Relaxed structures: Ba3Ag2

In Ba3Ag2, one Ag atom in 12 was replaced by Li or Au. All runs used one cell of 30 atoms, in which the atoms and the lattice relaxed.

Ba3Ag2 (R-3), relaxed in r2SCAN:
{"group": "R-3", "cell": {"a": 10.536, "c": 19.386}, "sites": [["Ag", "18f", 0.0272, 0.597, 0.5614], ["Ba", "3a", 0, 0, 0], ["Ba", "6c", 0, 0, 0.2062], ["Ba", "18f", 0.0219, 0.2632, 0.5936]]}

Ba3Ag2 (R-3), relaxed in PBEsol:
{"group": "R-3", "cell": {"a": 10.263, "c": 18.924}, "sites": [["Ag", "18f", 0.0268, 0.5989, 0.5618], ["Ba", "3a", 0, 0, 0], ["Ba", "6c", 0, 0, 0.2061], ["Ba", "18f", 0.0194, 0.2614, 0.5939]]}

Ba3Ag2 (R-3), relaxed in HSE06:
{"group": "R-3", "cell": {"a": 10.722, "c": 19.615}, "sites": [["Ag", "18f", 0.0291, 0.5965, 0.5611], ["Ba", "3a", 0, 0, 0], ["Ba", "6c", 0, 0, 0.2074], ["Ba", "18f", 0.0249, 0.2653, 0.5939]]}

Li substituting for Ag in Ba3Ag2 (R-3), 1 in 12, relaxed in r2SCAN:
30
Lattice="-10.562 -0.0203 -0.0149 5.2634 -9.1963 0.0384 5.2934 -3.1031 12.9712" pbc="T T T"
Ba -5.28 -9.216 0.042
Ba -4.116 -5.493 1.422
Ba -7.93 -2.84 1.435
Ba -3.785 -0.876 1.561
Ag -2.421 -8.551 2.089
Ag 3.309 -7.043 2.076
Ag -0.869 -2.82 2.054
Ba 0.012 -6.138 2.494
Ba 5.275 -9.19 4.051
Ag -2.853 -6.791 4.441
Ag 0.867 -3.322 4.412
Ag 1.987 -8.268 4.496
Ba -1.148 -9.829 5.105
Ba 3.769 -5.267 5.055
Ba -2.602 -3.32 5.077
Ba 0.011 -6.138 6.519
Ba 1.122 -2.396 7.775
Ba 2.594 -8.984 7.933
Ba -3.77 -7.026 7.901
Ag -0.914 -9.029 8.54
Ag -1.948 -4.027 8.545
Ag 2.835 -5.48 8.582
Ba -5.208 -3.115 8.894
Ba -0.088 -6.3 10.495
Li 2.306 -3.816 10.821
Ag 0.865 -9.552 10.937
Ag -3.309 -5.295 10.922
Ba 3.772 -11.486 11.583
Ba 7.962 -9.373 11.617
Ba 4.182 -6.873 11.572

Li substituting for Ag in Ba3Ag2 (R-3), 1 in 12, relaxed in PBEsol:
30
Lattice="-10.2899 -0.0084 -0.0008 5.1377 -8.9401 0.021 5.1435 -3.0069 12.6495" pbc="T T T"
Ba -10.269 -0.013 0.02
Ba -3.995 -5.31 1.389
Ba -7.72 -2.786 1.402
Ba -3.716 -0.831 1.51
Ag -2.341 -8.325 2.02
Ag 3.228 -6.821 2.006
Ag -0.879 -2.742 1.985
Ba 0.006 -5.959 2.432
Ba 5.145 -8.931 3.933
Ag -2.795 -6.573 4.345
Ag 0.866 -3.219 4.311
Ag 1.932 -8.061 4.386
Ba 3.692 -5.125 4.941
Ba -1.135 -9.57 4.97
Ba -2.546 -3.182 4.959
Ba 0.005 -5.963 6.353
Ba 1.107 -2.302 7.582
Ba 2.535 -8.752 7.73
Ba -3.695 -6.806 7.706
Ag -0.918 -8.768 8.322
Ag -1.89 -3.869 8.331
Ag 2.776 -5.333 8.358
Ba -5.076 -3.011 8.686
Ba -0.081 -6.098 10.231
Li 2.258 -3.676 10.555
Ag 0.857 -9.26 10.677
Ag -3.238 -5.155 10.672
Ba 3.677 -11.148 11.298
Ba 7.745 -9.073 11.321
Ba 4.049 -6.701 11.282

Li substituting for Ag in Ba3Ag2 (R-3), 1 in 12, relaxed in HSE06:
30
Lattice="-10.7389 -0.0202 -0.0096 5.3519 -9.3429 0.0362 5.3754 -3.1528 13.1318" pbc="T T T"
Ba -5.361 -9.365 0.04
Ba -4.208 -5.604 1.446
Ba -8.07 -2.878 1.447
Ba -3.818 -0.887 1.547
Ag -2.477 -8.691 2.113
Ag 3.365 -7.171 2.1
Ag -0.874 -2.846 2.086
Ba 0.005 -6.233 2.515
Ba 5.363 -9.337 4.115
Ag 2.009 -8.389 4.546
Ag -2.887 -6.901 4.5
Ag 0.869 -3.39 4.469
Ba 3.804 -5.347 5.136
Ba -2.645 -3.384 5.146
Ba -1.154 -9.976 5.165
Ba 0.001 -6.238 6.601
Ba 1.118 -2.45 7.878
Ba 2.629 -9.11 8.038
Ba -3.819 -7.146 8.001
Ag -0.914 -9.147 8.65
Ag 2.859 -5.568 8.693
Ag -1.984 -4.106 8.66
Ba -5.306 -3.16 8.997
Ba -0.085 -6.385 10.653
Li 2.367 -3.878 10.944
Ag 0.865 -9.712 11.079
Ag -3.374 -5.357 11.055
Ba 3.822 -11.657 11.732
Ba 8.089 -9.562 11.748
Ba 4.257 -6.967 11.727

Au substituting for Ag in Ba3Ag2 (R-3), 1 in 12, relaxed in r2SCAN:
30
Lattice="-10.5374 0.0246 0.0141 5.29 -9.088 -0.0314 5.2583 -3.0026 12.8879" pbc="T T T"
Ba -3.754 -0.813 1.339
Ba -4.103 -5.395 1.408
Ba -7.93 -2.822 1.402
Ag -2.409 -8.439 2.016
Ag 3.293 -6.922 2.013
Ag -0.88 -2.778 2.035
Ba 0.001 -6.054 2.441
Ba 5.285 -9.084 3.963
Ag 1.989 -8.22 4.373
Ag -2.852 -6.665 4.406
Ag 0.889 -3.266 4.417
Ba -1.152 -9.715 5.006
Ba 3.776 -5.225 5.015
Ba -2.613 -3.194 5.03
Ba 0.008 -6.04 6.434
Ba 2.624 -8.9 7.832
Ba -3.761 -6.852 7.851
Ba 1.179 -2.397 7.939
Ag 2.895 -5.461 8.409
Ag -0.859 -8.789 8.479
Ag -1.995 -3.854 8.485
Ba -5.321 -3.001 8.941
Ba 0.053 -5.949 10.437
Ag 0.878 -9.262 10.836
Ag -3.277 -5.131 10.853
Au 2.47 -3.596 10.916
Ba 7.915 -9.298 11.44
Ba 4.087 -6.624 11.448
Ba 3.739 -11.215 11.468
Ba 10.531 -12.088 12.851

Au substituting for Ag in Ba3Ag2 (R-3), 1 in 12, relaxed in PBEsol:
30
Lattice="-10.262 0.0159 0.0064 5.1448 -8.8594 -0.017 5.1276 -2.9386 12.5895" pbc="T T T"
Ba -3.678 -0.794 1.307
Ba -3.981 -5.255 1.372
Ba -7.716 -2.78 1.367
Ag -2.331 -8.252 1.967
Ag 3.214 -6.732 1.966
Ag -0.876 -2.715 1.982
Ba 0.003 -5.906 2.395
Ba 5.14 -8.858 3.876
Ag 1.925 -8.035 4.29
Ag -2.795 -6.49 4.315
Ag 0.887 -3.183 4.327
Ba -1.142 -9.491 4.905
Ba 3.699 -5.102 4.91
Ba -2.549 -3.102 4.916
Ba 0.007 -5.894 6.289
Ba 2.558 -8.699 7.655
Ba -3.688 -6.69 7.668
Ba 1.164 -2.324 7.74
Ag 2.827 -5.333 8.23
Ag -0.862 -8.585 8.273
Ag -1.933 -3.754 8.275
Ba -5.166 -2.936 8.725
Ba 0.041 -5.826 10.194
Ag 0.883 -9.044 10.601
Ag -3.199 -5.04 10.609
Au 2.383 -3.516 10.652
Ba 3.675 -10.959 11.211
Ba 7.707 -9.056 11.189
Ba 3.97 -6.493 11.199
Ba 5.115 -2.938 12.58

Au substituting for Ag in Ba3Ag2 (R-3), 1 in 12, relaxed in HSE06:
30
Lattice="-10.7336 0.0249 0.014 5.3884 -9.2452 -0.0246 5.3566 -3.0646 13.0352" pbc="T T T"
Ba -3.796 -0.837 1.34
Ba -4.203 -5.506 1.424
Ba -8.081 -2.843 1.418
Ag 3.363 -7.063 2.042
Ag -2.481 -8.58 2.052
Ag -0.885 -2.812 2.062
Ba 0.001 -6.161 2.451
Ba 5.382 -9.243 4.035
Ag 2.017 -8.349 4.427
Ag -2.883 -6.789 4.457
Ag 0.894 -3.342 4.468
Ba -1.152 -9.869 5.075
Ba 3.815 -5.312 5.082
Ba -2.659 -3.28 5.091
Ba 0.005 -6.145 6.514
Ba 2.668 -9.02 7.921
Ba -3.803 -6.983 7.944
Ba 1.18 -2.457 8.025
Ag 2.918 -5.534 8.539
Ag -0.865 -8.929 8.585
Ag -2.021 -3.943 8.584
Ba -5.411 -3.054 9.019
Ba 0.049 -6.059 10.585
Ag 0.88 -9.445 10.96
Ag -3.348 -5.208 10.979
Au 2.576 -3.704 11.009
Ba 3.769 -11.408 11.607
Ba 8.07 -9.514 11.58
Ba 4.188 -6.74 11.593
Ba 5.335 -3.068 13.026
